Computed properties of TiCoNi2Si4 (Pm)

The starting structure is that of NiSi (Pnma), with 1/4 of the Ni replaced by Ti and 1/4 of the Ni replaced by Co in one ordered arrangement.

We optimised the atoms and lattice with plane-wave PBEsol in VASP, keeping the symmetry. For comparison we relaxed it with the machine-learned potential PET-OMat-S.

Computing times, on virtual CPUs of a shared server
Method | k-points | One run
PBEsol (VASP) | 6×12×6 | 2.5 min on 2 CPUs
rSCAN (VASP) | 6×12×6 | 5.8 min on 6 CPUs
PET-OMat-S | n/a | under 1 s on 1 CPU
One run is the wall time to compute the 8-atom cell from scratch, at fixed geometry with those k-points, plus any analysis of its bands, orbitals and charges, which differs between methods.

The density of states is a broadened average over interpolated bands, and can be 20% or more from the value at the Fermi level itself. The properties listed below are for a state with no moment on Co or Ni.

Property | PBEsol | PET-OMat-S
Formation energy (eV/atom) | −0.472 | −0.385
Volume per atom (Å³) | 12.52 | 12.85
Bulk modulus (GPa) | n/a | 144
Density of states at E_F (states/eV per atom) | 0.57 | n/a

It has no band gap in PBEsol, and the states at the Fermi level are mainly Ti d, Co d and Ni d.

At 0 K, PET-OMat-S finds no imaginary vibration in a supercell of 16 atoms.

The crystal is monoclinic (Pm). Its primitive cell in extended XYZ format, in Å:
8
Lattice="5.6301 0 -0.0354 0 2.8622 0 -0.0392 0 6.214" pbc="T T T"
Si 4.524 1.431 3.674
Si 0.849 0 2.842
Si 1.833 1.431 5.752
Si 3.898 0 0.154
Ti 2.769 1.431 1.901
Co 2.757 0 4.18
Ni 0.087 0 5.078
Ni 0.016 1.431 1.168